Relaxed structures: ZnSnAs2

In ZnSnAs2, one Zn atom in 10 was replaced by Si, Co or Se. All runs used one cell of 40 atoms, in which the atoms and the lattice relaxed.

Si substituting for Zn in ZnSnAs2 (I-42d), 1 in 10, relaxed in r2SCAN:
{"group": "I-4", "cell": {"a": 13.154, "c": 11.83}, "sites": [["As", "8g", 0.042, 0.8546, 0.1229], ["As", "8g", 0.0444, 0.3394, 0.373], ["As", "8g", 0.0534, 0.3629, 0.8707], ["As", "8g", 0.0602, 0.8465, 0.6259], ["As", "8g", 0.2363, 0.2567, 0.1216], ["Si", "2d", 0, 0.5, 0.75], ["Sn", "2b", 0, 0, 0.5], ["Sn", "2c", 0, 0.5, 0.25], ["Sn", "8g", 0.1027, 0.1987, 0.745], ["Sn", "8g", 0.1035, 0.6986, 0.001], ["Zn", "2a", 0, 0, 0], ["Zn", "8g", 0.0956, 0.7013, 0.5022], ["Zn", "8g", 0.0981, 0.1991, 0.2477]]}

Si substituting for Zn in ZnSnAs2 (I-42d), 1 in 10, relaxed in PBEsol:
{"group": "I-4", "cell": {"a": 13.094, "c": 11.793}, "sites": [["As", "8g", 0.0414, 0.8551, 0.1228], ["As", "8g", 0.0438, 0.3384, 0.373], ["As", "8g", 0.054, 0.3627, 0.8714], ["As", "8g", 0.0612, 0.8462, 0.626], ["As", "8g", 0.2349, 0.2573, 0.1216], ["Si", "2d", 0, 0.5, 0.75], ["Sn", "2b", 0, 0, 0.5], ["Sn", "2c", 0, 0.5, 0.25], ["Sn", "8g", 0.1028, 0.1988, 0.7446], ["Sn", "8g", 0.1038, 0.6987, 0.001], ["Zn", "2a", 0, 0, 0], ["Zn", "8g", 0.0956, 0.7011, 0.5025], ["Zn", "8g", 0.0978, 0.199, 0.2477]]}

Co substituting for Zn in ZnSnAs2 (I-42d), 1 in 10, spin-polarized, relaxed in r2SCAN:
{"group": "I-4", "cell": {"a": 13.084, "c": 11.754}, "sites": [["As", "8g", 0.0412, 0.8547, 0.1249], ["As", "8g", 0.0453, 0.3406, 0.375], ["As", "8g", 0.0533, 0.3633, 0.8713], ["As", "8g", 0.0589, 0.8453, 0.6253], ["As", "8g", 0.2398, 0.2548, 0.1238], ["Co", "2d", 0, 0.5, 0.75], ["Sn", "2b", 0, 0, 0.5], ["Sn", "2c", 0, 0.5, 0.25], ["Sn", "8g", 0.0993, 0.6995, 0.9994], ["Sn", "8g", 0.1007, 0.201, 0.7497], ["Zn", "2a", 0, 0, 0], ["Zn", "8g", 0.0994, 0.699, 0.5014], ["Zn", "8g", 0.0998, 0.1997, 0.2499]]}

Co substituting for Zn in ZnSnAs2 (I-42d), 1 in 10, spin-polarized, relaxed in PBEsol (doubtful):
{"group": "I-4", "cell": {"a": 13.021, "c": 11.708}, "sites": [["As", "8g", 0.0401, 0.8549, 0.1246], ["As", "8g", 0.045, 0.3397, 0.3755], ["As", "8g", 0.0536, 0.371, 0.8654], ["As", "8g", 0.0596, 0.8444, 0.6258], ["As", "8g", 0.2375, 0.255, 0.122], ["Co", "2d", 0, 0.5, 0.75], ["Sn", "2b", 0, 0, 0.5], ["Sn", "2c", 0, 0.5, 0.25], ["Sn", "8g", 0.0973, 0.6987, 0.9978], ["Sn", "8g", 0.1021, 0.2021, 0.7496], ["Zn", "2a", 0, 0, 0], ["Zn", "8g", 0.0982, 0.6984, 0.5025], ["Zn", "8g", 0.0997, 0.1993, 0.2501]]}

Se substituting for Zn in ZnSnAs2 (I-42d), 1 in 10, relaxed in r2SCAN:
40
Lattice="-8.8456 3.0007 5.9491 8.8309 -2.9685 5.9114 2.9114 8.8117 -5.91" pbc="T T T"
Sn -0.012 8.834 -2.86
As 1.499 7.232 -1.479
As 7.323 7.195 -1.43
As 4.538 4.404 -1.287
Zn -0.006 6.021 0.018
Sn -2.922 8.856 -0.038
Sn 2.878 2.928 0.101
Zn 5.869 5.957 0.121
Sn 2.802 8.852 0.061
As -4.513 10.439 1.318
As 4.507 1.433 1.52
As -1.371 1.505 1.513
As 7.188 4.426 1.536
As 1.271 4.463 1.506
As -1.392 7.406 1.53
As 4.463 7.413 1.525
Se -5.473 8.382 2.485
Sn 2.913 -0.032 3.015
Zn 5.849 2.92 2.972
Zn -0.007 2.956 2.982
Sn -2.958 5.885 3.004
Sn 2.895 5.901 2.987
Zn -0.072 8.88 3.001
As 1.417 1.567 4.447
As -4.413 1.688 4.424
As 4.392 4.295 4.433
As 1.404 7.523 4.445
As 7.331 1.655 4.501
As -1.482 4.279 4.466
As -7.388 4.365 4.484
Zn 2.966 2.862 5.83
Zn 8.72 -2.875 5.868
Sn -0.117 5.982 5.923
Sn 5.865 0.018 5.955
Zn -2.983 2.996 5.96
As 1.429 4.259 7.185
As 4.243 1.489 7.42
As -1.65 1.559 7.472
Zn 2.905 0.041 8.908
Sn -0.079 3.019 8.976

Se substituting for Zn in ZnSnAs2 (I-42d), 1 in 10, relaxed in PBEsol:
40
Lattice="-8.795 2.9819 5.9267 8.7852 -2.9473 5.8949 2.9003 8.7725 -5.8874" pbc="T T T"
Sn -0.006 8.776 -2.85
As 1.554 7.157 -1.52
As 7.294 7.159 -1.421
As 4.518 4.409 -1.272
Zn 0.027 6.003 -0.008
Sn -2.905 8.812 -0.031
Sn 2.86 2.919 0.111
Zn 5.839 5.958 0.127
Sn 2.785 8.812 0.061
As -4.502 10.392 1.322
As 4.497 1.427 1.518
As -1.356 1.5 1.516
As 7.126 4.413 1.53
As 1.244 4.452 1.504
As -1.351 7.37 1.511
As 4.453 7.395 1.531
Se -5.434 8.324 2.484
Sn 2.893 -0.023 3.013
Zn -0.007 2.943 2.974
Zn 5.823 2.902 2.965
Sn -2.935 5.868 2.985
Sn 2.883 5.875 2.981
Zn -0.069 8.838 2.991
As 1.405 1.585 4.446
As -4.38 1.681 4.411
As -1.475 4.249 4.45
As 4.38 4.266 4.419
As 1.402 7.506 4.432
As 7.304 1.672 4.493
As -7.338 4.316 4.481
Zn 2.964 2.857 5.815
Zn 8.664 -2.852 5.858
Sn 5.838 0.03 5.939
Zn -2.965 2.984 5.937
Sn -0.121 5.96 5.902
As 1.427 4.231 7.157
As 4.208 1.489 7.403
As -1.658 1.552 7.446
Zn 2.9 0.042 8.888
Sn -0.074 2.994 8.954
